Relaxed structures: Fe3Co2Ni3

Films of Fe3Co2Ni3 with (110) faces were cut to different thicknesses. Each has the bulk's composition, and bare surfaces. The in-plane lattice was held at the bulk's, and all atoms relaxed.

Fe3Co2Ni3 (P4mm), spin-polarized, relaxed in r2SCAN:
{"group": "P4mm", "cell": {"a": 2.456, "c": 14.729}, "sites": [["Co", "1a", 0, 0, 0.0105], ["Co", "1b", 0.5, 0.5, 0.6128], ["Fe", "1a", 0, 0, 0.2536], ["Fe", "1a", 0, 0, 0.744], ["Fe", "1b", 0.5, 0.5, 0.8786], ["Ni", "1a", 0, 0, 0.496], ["Ni", "1b", 0.5, 0.5, 0.1289], ["Ni", "1b", 0.5, 0.5, 0.3755]]}

The (110) surface of Fe3Co2Ni3 (P4mm), 3.4 Å film, spin-polarized, relaxed in PBEsol:
16
Lattice="14.3736 0 0 0 3.4483 0 0 0 14.7246" pbc="T T F"
Fe 3.619 1.724 6.43
Fe 1.803 0 6.452
Fe 10.769 1.724 6.504
Co 5.357 0 6.611
Ni 8.985 0 6.57
Ni 12.569 0 6.57
Co 0.019 1.724 6.609
Ni 7.186 1.724 6.572
Co 0.019 0 8.115
Co 5.357 1.724 8.114
Ni 7.186 0 8.152
Fe 10.769 0 8.221
Ni 8.985 1.724 8.154
Ni 12.569 1.724 8.155
Fe 3.619 0 8.295
Fe 1.803 1.724 8.273

The (110) surface of Fe3Co2Ni3 (P4mm), 3.4 Å film, spin-polarized, relaxed in r2SCAN:
16
Lattice="14.7294 0 0 0 3.4732 0 0 0 14.7246" pbc="T T F"
Fe 1.833 0 6.442
Fe 3.695 1.737 6.434
Fe 11.077 1.737 6.502
Co 14.702 1.737 6.548
Co 5.528 0 6.556
Ni 9.186 0 6.595
Ni 12.91 0 6.554
Ni 7.352 1.737 6.565
Ni 9.186 1.737 8.129
Ni 7.352 0 8.16
Fe 11.077 0 8.223
Co 14.702 0 8.176
Co 5.528 1.737 8.168
Ni 12.91 1.737 8.171
Fe 3.695 0 8.291
Fe 1.833 1.737 8.282

The (110) surface of Fe3Co2Ni3 (P4mm), 5.2 Å film, spin-polarized, relaxed in PBEsol:
24
Lattice="14.3736 0 0 0 3.4483 0 0 0 16.4491" pbc="T T F"
Fe 1.72 0 6.449
Fe 3.686 1.724 6.437
Ni 12.558 0 6.541
Ni 7.203 1.724 6.539
Fe 10.76 1.724 6.479
Co 5.39 0 6.584
Ni 8.985 0 6.559
Co 0.006 1.724 6.58
Fe 3.621 0 8.225
Ni 7.195 0 8.225
Fe 10.756 0 8.225
Co 14.29 0 8.225
Fe 1.794 1.724 8.225
Co 5.484 1.724 8.225
Ni 8.995 1.724 8.225
Ni 12.543 1.724 8.225
Co 5.39 0 9.865
Ni 8.985 0 9.89
Ni 12.558 0 9.908
Co 0.006 1.724 9.869
Ni 7.203 1.724 9.91
Fe 1.72 0 10
Fe 3.686 1.724 10.012
Fe 10.76 1.724 9.971

The (110) surface of Fe3Co2Ni3 (P4mm), 5.2 Å film, spin-polarized, relaxed in r2SCAN:
24
Lattice="14.7294 0 0 0 3.4732 0 0 0 16.4491" pbc="T T F"
Fe 10.996 1.737 6.429
Fe 1.725 0 6.498
Ni 9.226 0 6.535
Ni 12.824 0 6.511
Fe 3.802 1.737 6.509
Ni 7.461 1.737 6.536
Co 5.62 0 6.602
Co 14.624 1.737 6.582
Fe 3.736 0 8.225
Ni 7.465 0 8.225
Fe 11.021 0 8.225
Co 14.536 0 8.225
Fe 1.783 1.737 8.225
Co 5.723 1.737 8.225
Ni 9.246 1.737 8.225
Ni 12.78 1.737 8.225
Co 5.62 0 9.847
Ni 9.226 0 9.914
Ni 12.824 0 9.938
Fe 3.802 1.737 9.941
Ni 7.461 1.737 9.913
Co 14.624 1.737 9.867
Fe 1.725 0 9.952
Fe 10.996 1.737 10.02

The (110) surface of Fe3Co2Ni3 (P4mm), 6.9 Å film, spin-polarized, relaxed in PBEsol:
32
Lattice="14.3736 0 0 0 3.4483 0 0 0 18.1737" pbc="T T F"
Fe 3.663 1.724 6.446
Fe 1.75 0 6.468
Ni 8.972 0 6.541
Ni 12.558 0 6.543
Ni 7.207 1.724 6.531
Fe 10.747 1.724 6.463
Co 5.403 0 6.613
Co -0.001 1.724 6.612
Fe 3.65 0 8.218
Ni 7.217 0 8.213
Fe 10.748 0 8.194
Co 14.277 0 8.201
Fe 1.769 1.724 8.226
Co 5.501 1.724 8.208
Ni 9.001 1.724 8.206
Ni 12.525 1.724 8.219
Fe 1.769 0 9.948
Co 5.501 0 9.965
Ni 9.001 0 9.968
Ni 12.525 0 9.955
Fe 3.65 1.724 9.956
Ni 7.217 1.724 9.961
Fe 10.748 1.724 9.98
Co 14.277 1.724 9.973
Co -0.001 0 11.562
Ni 7.207 0 11.643
Co 5.403 1.724 11.561
Ni 8.972 1.724 11.633
Ni 12.558 1.724 11.631
Fe 3.663 0 11.728
Fe 10.747 0 11.711
Fe 1.75 1.724 11.705

The (110) surface of Fe3Co2Ni3 (P4mm), 6.9 Å film, spin-polarized, relaxed in r2SCAN:
32
Lattice="14.7294 0 0 0 3.4732 0 0 0 18.1737" pbc="T T F"
Fe 11.006 1.737 6.424
Fe 1.791 0 6.459
Ni 9.204 0 6.525
Ni 12.854 0 6.512
Fe 3.745 1.737 6.462
Ni 7.423 1.737 6.536
Co 5.563 0 6.629
Co 14.678 1.737 6.586
Fe 3.742 0 8.224
Ni 7.462 0 8.196
Fe 11.017 0 8.183
Co 14.558 0 8.224
Fe 1.779 1.737 8.22
Co 5.707 1.737 8.245
Ni 9.229 1.737 8.196
Ni 12.807 1.737 8.206
Co 5.707 0 9.929
Fe 3.742 1.737 9.95
Co 14.558 1.737 9.949
Fe 1.779 0 9.954
Ni 9.229 0 9.978
Ni 12.807 0 9.968
Ni 7.462 1.737 9.978
Fe 11.017 1.737 9.99
Co 5.563 1.737 11.544
Ni 7.423 0 11.638
Co 14.678 0 11.588
Ni 9.204 1.737 11.649
Fe 3.745 0 11.712
Fe 11.006 0 11.75
Fe 1.791 1.737 11.715
Ni 12.854 1.737 11.662

The (110) surface of Fe3Co2Ni3 (P4mm), 8.6 Å film, spin-polarized, relaxed in PBEsol:
40
Lattice="14.3736 0 0 0 3.4483 0 0 0 19.8983" pbc="T T F"
Fe 1.734 0 6.507
Ni 8.971 0 6.529
Ni 12.56 0 6.534
Fe 3.676 1.724 6.485
Ni 7.2 1.724 6.522
Fe 10.754 1.724 6.453
Co 5.389 0 6.615
Co 0.006 1.724 6.611
Fe 3.647 0 8.247
Ni 7.217 0 8.206
Fe 10.744 0 8.177
Co 14.267 0 8.21
Fe 1.773 1.724 8.249
Co 5.513 1.724 8.222
Ni 8.997 1.724 8.192
Ni 12.53 1.724 8.215
Fe 1.735 0 9.949
Co 5.512 0 9.949
Ni 9.004 0 9.949
Ni 12.523 0 9.949
Fe 3.676 1.724 9.949
Ni 7.228 1.724 9.949
Fe 10.744 1.724 9.949
Co 14.281 1.724 9.949
Fe 1.773 1.724 11.65
Fe 3.647 0 11.651
Ni 7.217 0 11.692
Fe 10.744 0 11.721
Co 14.267 0 11.688
Co 5.513 1.724 11.676
Ni 8.997 1.724 11.706
Ni 12.53 1.724 11.684
Co 5.389 0 13.283
Co 0.006 1.724 13.287
Fe 1.734 0 13.392
Ni 8.971 0 13.369
Ni 12.56 0 13.365
Fe 3.676 1.724 13.413
Ni 7.2 1.724 13.376
Fe 10.754 1.724 13.445

The (110) surface of Fe3Co2Ni3 (P4mm), 8.6 Å film, spin-polarized, relaxed in r2SCAN:
40
Lattice="14.7294 0 0 0 3.4732 0 0 0 19.8983" pbc="T T F"
Fe 10.998 1.737 6.392
Fe 1.767 0 6.479
Ni 9.198 0 6.495
Ni 12.859 0 6.504
Fe 3.763 1.737 6.465
Ni 7.412 1.737 6.514
Co 5.575 0 6.616
Co 14.671 1.737 6.593
Fe 3.752 0 8.219
Ni 7.462 0 8.19
Fe 11.006 0 8.157
Co 14.555 0 8.243
Fe 1.79 1.737 8.225
Ni 9.225 1.737 8.167
Ni 12.799 1.737 8.199
Co 5.72 1.737 8.254
Fe 1.781 0 9.949
Co 5.733 0 9.949
Ni 9.219 0 9.949
Ni 12.79 0 9.949
Fe 3.78 1.737 9.949
Ni 7.468 1.737 9.949
Fe 10.99 1.737 9.949
Co 14.544 1.737 9.949
Co 5.72 1.737 11.645
Fe 3.752 0 11.679
Ni 7.462 0 11.708
Fe 11.006 0 11.741
Co 14.555 0 11.656
Fe 1.79 1.737 11.673
Ni 9.225 1.737 11.731
Ni 12.799 1.737 11.7
Co 5.575 0 13.282
Co 14.671 1.737 13.305
Fe 1.767 0 13.419
Ni 9.198 0 13.403
Ni 12.859 0 13.395
Fe 3.763 1.737 13.433
Ni 7.412 1.737 13.384
Fe 10.998 1.737 13.506
